Relaxed structures: In4Te2SeS

In In4Te2SeS, every In atom was replaced by Al or Ga. Each began in the structure of In4Te2SeS, and the atoms and the lattice relaxed within its symmetry.

In4Te2SeS (Cm), relaxed in PBE+D3(BJ) (VASP):
{"group": "Cm", "cell": {"a": 17.132, "b": 4.158, "c": 7.113, "beta": 95.26}, "sites": [["In", "2a", 0.3325, 0, 0.4633], ["In", "2a", 0.3328, 0.5, 0.9435], ["In", "2a", 0.4963, 0.5, 0.9912], ["In", "2a", 0.4963, 0, 0.4915], ["S", "2a", 0.2696, 0.5, 0.6043], ["Se", "2a", 0.0667, 0.5, 0.1734], ["Te", "2a", 0.0862, 0, 0.6743], ["Te", "2a", 0.2465, 0, 0.1008]]}
